Relaxed structures: CaRuBN

Films of CaRuBN with (100) faces were cut to different thicknesses. Each has the bulk's composition, and bare surfaces. Indices refer to the conventional cell of the ordered crystal (P4/nmm). The in-plane lattice was held at the bulk's, and all atoms relaxed.

CaRuBN (P4/nmm), relaxed in PBEsol:
{"group": "P4/nmm", "origin": 2, "cell": {"a": 3.568, "c": 7.97}, "sites": [["B", "2c", 0.25, 0.25, 0.1793], ["Ca", "2c", 0.25, 0.25, 0.6521], ["N", "2c", 0.25, 0.25, 0.3526], ["Ru", "2a", 0.25, 0.75, 0]]}

The (100) surface of CaRuBN (P4/nmm), 3.6 Å film, relaxed in r2SCAN:
8
Lattice="3.5867 0 0 0 8.0284 0 0 0 14.7838" pbc="T T F"
Ru 1.793 0.15 6.5
Ca 0 5.131 6.525
N 0 2.788 6.796
B 0 1.429 6.946
B 1.793 6.599 7.838
N 1.793 5.241 7.988
Ca 1.793 2.897 8.259
Ru 0 7.878 8.283

The (100) surface of CaRuBN (P4/nmm), 3.6 Å film, relaxed in PBEsol:
8
Lattice="3.5675 0 0 0 7.9696 0 0 0 14.7838" pbc="T T F"
Ru 1.784 0.166 6.502
Ca 0 5.111 6.549
N 0 2.786 6.785
B 0 1.417 6.919
B 1.784 6.552 7.865
N 1.784 5.184 7.999
Ca 1.784 2.858 8.235
Ru 0 7.803 8.282

The (100) surface of CaRuBN (P4/nmm), 5.4 Å film, relaxed in r2SCAN:
12
Lattice="3.5867 0 0 0 8.0284 0 0 0 16.5675" pbc="T T F"
Ru 1.793 0.02 6.534
B 0 1.501 6.589
N 0 2.829 6.579
Ca 0 5.175 6.613
Ca 1.793 2.749 8.284
N 1.793 5.205 8.284
B 1.793 6.626 8.284
Ru 0 7.99 8.284
Ru 1.793 0.02 10.033
B 0 1.501 9.979
N 0 2.829 9.988
Ca 0 5.175 9.954

The (100) surface of CaRuBN (P4/nmm), 5.4 Å film, relaxed in PBEsol:
12
Lattice="3.5675 0 0 0 7.9696 0 0 0 16.5675" pbc="T T F"
Ru 1.784 0.018 6.534
B 0 1.477 6.609
N 0 2.813 6.588
Ca 0 5.146 6.631
Ca 1.784 2.725 8.284
N 1.784 5.158 8.284
B 1.784 6.587 8.284
Ru 0 7.936 8.284
Ca 0 5.146 9.936
Ru 1.784 0.018 10.033
B 0 1.477 9.958
N 0 2.813 9.98

The (100) surface of CaRuBN (P4/nmm), 7.1 Å film, relaxed in r2SCAN:
16
Lattice="3.5867 0 0 0 8.0284 0 0 0 18.3513" pbc="T T F"
Ru 1.793 0.066 6.512
N 0 2.796 6.643
Ca 0 5.138 6.58
B 0 1.464 6.696
B 1.793 6.607 8.099
N 1.793 5.205 8.16
Ca 1.793 2.767 8.32
Ru 0 7.996 8.335
Ru 1.793 0.032 10.016
Ca 0 5.262 10.032
N 0 2.824 10.191
B 0 1.421 10.253
N 1.793 5.233 11.708
B 1.793 6.565 11.655
Ca 1.793 2.891 11.771
Ru 0 7.963 11.839

The (100) surface of CaRuBN (P4/nmm), 7.1 Å film, relaxed in PBEsol:
16
Lattice="3.5675 0 0 0 7.9696 0 0 0 18.3513" pbc="T T F"
Ru 1.784 0.081 6.528
N 0 2.809 6.649
Ca 0 5.131 6.613
B 0 1.47 6.701
B 1.784 6.577 8.138
N 1.784 5.166 8.177
Ca 1.784 2.752 8.316
Ru 0 7.948 8.325
Ru 1.784 0.021 10.027
Ca 0 5.218 10.035
B 0 1.393 10.213
N 0 2.803 10.174
Ca 1.784 2.838 11.738
N 1.784 5.16 11.702
B 1.784 6.499 11.65
Ru 0 7.889 11.824
